Relaxed structures: Hf5GaSn3

In Hf5GaSn3, one Hf atom in 20 (8-fold site) was replaced by Sc or Ti. All runs used one cell of 36 atoms, in which the atoms and the lattice relaxed.

Sc substituting for Hf (8-fold site) in Hf5GaSn3 (P63/mcm), 1 in 20, relaxed in PBEsol:
{"group": "P312", "cell": {"a": 8.541, "c": 11.523}, "sites": [["Ga", "1a", 0, 0, 0], ["Ga", "1b", 0, 0, 0.5], ["Ga", "2g", 0, 0, 0.2511], ["Hf", "1d", "1/3", "2/3", 0.5], ["Hf", "1e", "2/3", "1/3", 0], ["Hf", "1f", "2/3", "1/3", 0.5], ["Hf", "2h", "1/3", "2/3", 0.2519], ["Hf", "2i", "2/3", "1/3", 0.2505], ["Hf", "6l", 0.2666, 0.0016, 0.1264], ["Hf", "6l", 0.2678, 0.0004, 0.6251], ["Sc", "1c", "1/3", "2/3", 0], ["Sn", "6l", 0, 0.3884, 0.3755], ["Sn", "6l", 0.0011, 0.3895, 0.875]]}

Ti substituting for Hf (8-fold site) in Hf5GaSn3 (P63/mcm), 1 in 20, relaxed in PBEsol:
{"group": "P312", "cell": {"a": 8.525, "c": 11.476}, "sites": [["Ga", "1a", 0, 0, 0], ["Ga", "1b", 0, 0, 0.5], ["Ga", "2g", 0, 0, 0.2505], ["Hf", "1d", "1/3", "2/3", 0.5], ["Hf", "1e", "2/3", "1/3", 0], ["Hf", "1f", "2/3", "1/3", 0.5], ["Hf", "2h", "1/3", "2/3", 0.2467], ["Hf", "2i", "2/3", "1/3", 0.2493], ["Hf", "6l", 0.2674, 0.0014, 0.1258], ["Hf", "6l", 0.2679, 0.0002, 0.6255], ["Sn", "6l", 0.0007, 0.389, 0.3747], ["Sn", "6l", 0.0035, 0.3915, 0.8776], ["Ti", "1c", "1/3", "2/3", 0]]}
